Crystal record: Li7NbAs4 (C2/c)

Li7NbAs4 was modelled from Li7VAs4 (C2/c) by replacing V by Nb.

We optimised the atoms and lattice with plane-wave r2SCAN in VASP, keeping the symmetry. We then ran the hybrid HSE06 (VASP) on the result. For comparison we relaxed it with PBEsol (GPAW) and the machine-learned potential PET-OMat-S+D3(BJ).

Computing times, on virtual CPUs of a shared server
Method | k-points | One run
r2SCAN (VASP) | 4×4×4 | not given
r2SCAN (GPAW) | 4×4×4 | 8.4 min on 8 CPUs
PBEsol (GPAW) | 4×4×4 | 3.8 min on 8 CPUs
rSCAN (VASP) | 4×4×4 | not given
HSE06 (VASP) | 2×2×2 | not given
PET-OMat-S+D3(BJ) | n/a | under 1 s on 1 CPU
One run is the wall time to compute the 24-atom cell from scratch, at fixed geometry with those k-points, plus any analysis of its bands, orbitals and charges, which differs between methods.

In r2SCAN, the conduction edge lies off the points of symmetry and was only roughly located, which at times puts the electron mass 10% or more off.

data_Li7NbAs4
_symmetry_space_group_name_H-M 'C2/c'
_symmetry_Int_Tables_number 15
_cell_length_a 13.496
_cell_length_b 6.113
_cell_length_c 12.099
_cell_angle_alpha 90
_cell_angle_beta 116.71
_cell_angle_gamma 90
loop_
_atom_site_label
_atom_site_fract_x
_atom_site_fract_y
_atom_site_fract_z
Li1 0.2502 0.271 0.1248
Li2 0 0.2417 0.75
Li3 0.26 0.2693 0.3798
Li4 0.4999 0.2495 0.008
Nb1 0 0.2587 0.25
As1 0.38 0.011 0.572
As2 0.1202 0.0293 0.1919

Property | r2SCAN | HSE06 | PBEsol | PET-OMat-S+D3(BJ)
Band gap (eV) | 1.67 | 2.01 | 1.38 | n/a
Formation energy (eV/atom) | −0.846 | n/a | −0.661 | −0.693
Volume per atom (Å³) | 18.58 | n/a | 18.44 | 17.47
Bulk modulus (GPa) | n/a | n/a | n/a | 44
Harmonic-mean electron mass (m_e) | 0.939 | n/a | 0.818 | n/a

In r2SCAN the gap is indirect; the valence edge is mainly As p; the conduction edge is mainly Nb d.

At 0 K, PET-OMat-S+D3(BJ) finds no imaginary vibration in a supercell of 48 atoms.